Computed properties of GaAl4P3As2 (Imm2)

The starting structure is that of AlP (F-43m), with 1/5 of the Al replaced by Ga and 2/5 of the P replaced by As in one ordered arrangement.

How was it computed?
Structure relaxed by PBE in the program VASP. Also run on that structure: the hybrid PBE0@PBE (GPAW). Relaxed separately: the machine-learned potential PET-MAD-S 1.6.

Computing times, on virtual CPUs of a shared server
Method | k-points | One run
PBE (VASP) | 7×7×7 | not given
rSCAN (GPAW) | 7×7×7 | 21 min on 2 CPUs
PBE0@PBE (GPAW) | 4×4×4 | 21 min on 2 CPUs
PET-MAD-S 1.6 | n/a | under 1 s on 1 CPU
One run is the wall time to compute the 10-atom cell from scratch, at fixed geometry with those k-points, plus any analysis of its bands, orbitals and charges, which differs between methods.

The formation energy's elemental references include orthorhombic P. The hardness isn't simulated, but is estimated as 0.151 times the shear modulus, by Teter's empirical rule. In tests on known covalent crystals, that was typically within 20% of the measured hardness, and at times 50% off. It leaves out the hardening of real samples by alloying, dopants and other defects.

Where are the atoms?
The crystal is orthorhombic, Imm2 (No. 44), with a = 3.958 Å, b = 19.778 Å, c = 5.595 Å. Its sites are Al 4d (0, 0.2035, 0.007), 4d (0, 0.4001, 0.989); P 4d (0, 0.2998, 3/4), 2b (1/2, 0, 0.250); Ga 2a (0, 0, 0.007); As 4d (0, 0.1019, 0.750).

What is known of its stability?
At 0 K, PBE finds no imaginary vibration at the zone centre.

What does the calculation predict?
Band gap (eV): PBE gives 1.44, PBE0@PBE gives 2.74
Formation energy (eV/atom): PBE gives −0.532, PET-MAD-S 1.6 gives −0.643
Volume per atom (Å³): PBE gives 21.90, PET-MAD-S 1.6 gives 21.42
Bulk modulus (GPa): PBE gives 75, PET-MAD-S 1.6 gives 74
Vickers hardness estimate (GPa): PBE gives 6.7, PET-MAD-S 1.6 gives 6.7

In PBE the gap is nearly direct; the valence edge is mainly As p and P p.